Crystal record: Ca2CoCrO5 (Cc)

The starting structure is that of Ca2MnAlO5 (Ima2), with Mn replaced by Cr, and Al replaced by Co.

Method
VASP relaxed the atoms and the lattice in PBE+U, with PBE PAW potentials (O, Ca_pv, Cr_pv, Co), a 520 eV cutoff, Gaussian smearing of 0.05 eV, U = 3.7 eV on Cr d, U = 3.32 eV on Co d and 4×4×4 k-points along the computed cell's own vectors. r2SCAN was run once at that geometry, with no U, from the same starting spins. Its potential for Cr has the 3p shell in the core. The spins are collinear and spin–orbit coupling is left out, so no moment has an orbital part. An atom's moment is the part within a sphere round it, so the atoms' moments needn't add up to the cell's. In a test, such moments on V to Ni lay typically 0.2 to 0.4 μB from measured ordered moments. In a test, a search of spin orders like the one below ended with antiparallel spins for three in four known antiferromagnets, and with parallel ones for seven in eight ferromagnets.

Computing times, on virtual CPUs of a shared Intel Xeon server
Method | k-points | Work | Runs | Total CPU time
PBE+U (VASP) | 4×4×4 | 1 cell of 18 atoms, relaxed | 18 | 10 h
r2SCAN (VASP) | 4×4×4 | 1 cell of 18 atoms, fixed geometry | 1 | 92 min
A total includes any relaxation, mostly from another method's geometry, and further runs for band edges, spin states, other properties or references, whose cells and meshes can differ.

The relaxed crystal lies within 0.1 Å of the higher symmetry Ima2. In a test of crystals so near a higher symmetry, about one in twenty had stopped over 1 meV per atom short of its minimum. The PBE+U formation energy is against the pure elements, each relaxed by the same method but with no U on Cr or Co. It includes the fitted corrections of Wang et al. (2021) that the Materials Project uses: −0.687 eV for each O, −1.999 eV for each Cr and −1.638 eV for each Co. In a test on known compounds, such values lay typically 0.05 eV per atom from measured enthalpies, and over 0.18 in one case of ten. It doesn't show whether the crystal is stable against other compounds.

Structure
The crystal is monoclinic (Cc). Its 18-atom cell in POSCAR format:
Ca2CoCrO5
1.0
-0.0004 0 5.4626
0 5.6391 0
-7.2966 2.8196 2.7319
O Ca Cr Co
10 4 2 2
Direct
0.1369 0.3797 0.4993
0.6369 0.621 0.4993
0.3354 0.932 0.2779
0.6133 0.0689 0.7211
0.8354 0.2901 0.2779
0.1133 0.71 0.7211
0.2606 0.2685 0.9679
0.2297 0.7307 0.0318
0.7297 0.7375 0.0318
0.7606 0.2636 0.9679
0.8943 0.9119 0.2162
0.6102 0.6283 0.7833
0.1102 0.0884 0.7833
0.3943 0.3719 0.2162
0.4916 0.9991 0.0026
0.9916 0.4983 0.0026
0.7881 0.3113 0.4999
0.2881 0.6888 0.4999

Spin moments in μB, in the same order of atoms:
PBE+U: 0.00 0.00 −0.23 0.21 0.23 −0.21 0.00 0.00 0.00 0.00 0.01 0.01 −0.01 −0.01 2.85 −2.85 2.94 −2.94
r2SCAN: 0.00 0.00 0.24 −0.23 −0.24 0.23 0.00 0.00 0.00 0.00 0.00 −0.01 0.01 0.00 −2.72 2.72 −2.87 2.85

Results
Net spin moment of the 18-atom cell: PBE+U gives 0.00 μB, r2SCAN gives 0.04 μB
Formation energy: PBE+U gives −2.531 eV/atom
Volume: PBE+U gives 12.49 Å³ per atom

In PBE+U the state given has antiparallel spins that cancel, and a gap at the computed k-points. Its spins started with sizes of 4 μB on Cr and 4 μB on Co. The crystal was first relaxed from a start with parallel spins, and two other patterns of signs were then tried at that geometry. The lower lay 70 meV per atom of Co or Cr below the first state, so it was relaxed in its turn and is the one given. The first had parallel spins, with a net moment of 14.00 μB for this cell. An order that wasn't tried may lie lower. The relaxation kept the symmetry of the atoms and their starting spins. Any distortions of under 0.02 Å were then averaged out. The crystal started in the space group Ima2 and ended in Cc. That change may belong to this one state at 0 K, and need not be seen in a sample.